Monoclinic Sr2Au4ZnAgAl4 from first principles

Sr2Au4ZnAgAl4 was modelled from SrAu2AgAl2 (P-3m1) by replacing 50% of the Ag by Zn in an ordered pattern.

Our DFT code relaxed the cell in r2SCAN, with our DFT code's soft PAW datasets, plane waves to 500 eV, Gaussian smearing of 0.1 eV. A copy was also relaxed with PBEsol (our DFT code) and the machine-learned potential PET-OMat-S.

Computing times, on virtual CPUs of a shared AMD EPYC server
Method | k-points | One run
r2SCAN (our DFT code) | 8×8×8 | 2.4 min on 2 CPUs
PBEsol (our DFT code) | 8×8×8 | 1.9 min on 2 CPUs
r2SCAN+SOC (our DFT code) | 8×8×8 | 88 s on 8 CPUs
HSE06 (our DFT code) | 8×8×8 | 91 s on 16 CPUs
PET-OMat-S | n/a | under 1 s on 1 CPU
One run is the wall time to compute the 12-atom cell from scratch, at fixed geometry with those k-points, plus any analysis of its bands, orbitals and charges, which differs between methods.

The density of states is a broadened average over interpolated bands, and can be 20% or more from the value at the Fermi level itself.

data_Sr2Au4ZnAgAl4
_symmetry_space_group_name_H-M 'C2/m'
_symmetry_Int_Tables_number 12
_cell_length_a 16.795
_cell_length_b 4.395
_cell_length_c 7.648
_cell_angle_alpha 90
_cell_angle_beta 116.93
_cell_angle_gamma 90
loop_
_atom_site_label
_atom_site_fract_x
_atom_site_fract_y
_atom_site_fract_z
Al1 0.0804 0 0.7468
Al2 0.5848 0 0.2545
Sr1 0.2501 0 0.2478
Zn1 0 0 0
Ag1 0 0.5 0.5
Au1 0.1026 0 0.4344
Au2 0.4027 0 0.064

At 0 K, r2SCAN finds no imaginary vibration at the zone centre. Its r2SCAN energy of mixing from SrAu2AgAl2 and SrAu2ZnAl2 in the P-3m1 structure is −5 meV/atom.

Formation energy (eV/atom): r2SCAN gives −0.555, PBEsol gives −0.526, PET-OMat-S gives −0.527
Volume per atom (Å³): r2SCAN gives 20.97, PBEsol gives 20.50, PET-OMat-S gives 21.40
Bulk modulus (GPa): PBEsol gives 75, PET-OMat-S gives 64
Density of states within 0.4 eV of E_F (states/eV per atom): r2SCAN gives 0.29, PBEsol gives 0.33

It has no band gap in r2SCAN. It has none in HSE06 either. VdW-DF2 in the program VASP disagrees on the volume per atom, giving 23.10 Å³.